Relaxed structures: Fe2Si

In Fe2Si, one Si atom in 12 was replaced by Cd or Pt. All runs used one cell of 36 atoms, in which the atoms and the lattice relaxed.

Cd substituting for Si in Fe2Si (P-3m1), 1 in 12, spin-polarized, relaxed in PBEsol:
{"group": "P31m", "cell": {"a": 6.774, "c": 9.621}, "sites": [["Cd", "1a", 0, 0, 0.3406], ["Fe", "1a", 0, 0, 0.0757], ["Fe", "1a", 0, 0, 0.6035], ["Fe", "2b", "1/3", "2/3", 0.085], ["Fe", "2b", "1/3", "2/3", 0.591], ["Fe", "3c", 0, 0.333, 0.91], ["Fe", "3c", 0, 0.349, 0.4178], ["Fe", "3c", 0, 0.6505, 0.245], ["Fe", "3c", 0, 0.6642, 0.7509], ["Fe", "3c", 0, 0.6649, 0.9989], ["Fe", "3c", 0, 0.6705, 0.5011], ["Si", "1a", 0, 0, 0.8394], ["Si", "2b", "1/3", "2/3", 0.3402], ["Si", "2b", "1/3", "2/3", 0.8397], ["Si", "3c", 0, 0.3301, 0.1578], ["Si", "3c", 0, 0.3346, 0.6615]]}

Cd substituting for Si in Fe2Si (P-3m1), 1 in 12, spin-polarized, relaxed in r2SCAN (doubtful):
{"group": "P31m", "cell": {"a": 6.901, "c": 9.882}, "sites": [["Cd", "1a", 0, 0, 0.6623], ["Fe", "1a", 0, 0, 0.3953], ["Fe", "1a", 0, 0, 0.9274], ["Fe", "2b", "1/3", "2/3", 0.4018], ["Fe", "2b", "1/3", "2/3", 0.907], ["Fe", "3c", 0, 0.3313, 0.4986], ["Fe", "3c", 0, 0.336, 0.9983], ["Fe", "3c", 0, 0.3374, 0.2485], ["Fe", "3c", 0, 0.361, 0.7513], ["Fe", "3c", 0, 0.6514, 0.5879], ["Fe", "3c", 0, 0.6669, 0.0972], ["Si", "1a", 0, 0, 0.1598], ["Si", "2b", "1/3", "2/3", 0.1559], ["Si", "2b", "1/3", "2/3", 0.6434], ["Si", "3c", 0, 0.668, 0.342], ["Si", "3c", 0, 0.6765, 0.8559]]}

Pt substituting for Si in Fe2Si (P-3m1), 1 in 12, spin-polarized, relaxed in PBEsol:
{"group": "P31m", "cell": {"a": 6.766, "c": 9.602}, "sites": [["Fe", "1a", 0, 0, 0.3953], ["Fe", "1a", 0, 0, 0.9158], ["Fe", "2b", "1/3", "2/3", 0.411], ["Fe", "2b", "1/3", "2/3", 0.9138], ["Fe", "3c", 0, 0.3231, 0.5012], ["Fe", "3c", 0, 0.3343, 0.2499], ["Fe", "3c", 0, 0.3346, 0.001], ["Fe", "3c", 0, 0.3422, 0.7543], ["Fe", "3c", 0, 0.6512, 0.5857], ["Fe", "3c", 0, 0.6662, 0.0895], ["Pt", "1a", 0, 0, 0.6538], ["Si", "1a", 0, 0, 0.1568], ["Si", "2b", "1/3", "2/3", 0.1608], ["Si", "2b", "1/3", "2/3", 0.6604], ["Si", "3c", 0, 0.6628, 0.3394], ["Si", "3c", 0, 0.6702, 0.841]]}

Pt substituting for Si in Fe2Si (P-3m1), 1 in 12, spin-polarized, relaxed in r2SCAN (doubtful):
{"group": "P31m", "cell": {"a": 6.868, "c": 9.891}, "sites": [["Fe", "1a", 0, 0, 0.0716], ["Fe", "1a", 0, 0, 0.5944], ["Fe", "2b", "1/3", "2/3", 0.0938], ["Fe", "2b", "1/3", "2/3", 0.5976], ["Fe", "3c", 0, 0.3341, 0.9051], ["Fe", "3c", 0, 0.3399, 0.4138], ["Fe", "3c", 0, 0.6343, 0.2477], ["Fe", "3c", 0, 0.6636, 0.0001], ["Fe", "3c", 0, 0.6659, 0.7514], ["Fe", "3c", 0, 0.6681, 0.5023], ["Pt", "1a", 0, 0, 0.3286], ["Si", "1a", 0, 0, 0.8371], ["Si", "2b", "1/3", "2/3", 0.3581], ["Si", "2b", "1/3", "2/3", 0.8423], ["Si", "3c", 0, 0.32, 0.1456], ["Si", "3c", 0, 0.3324, 0.6623]]}
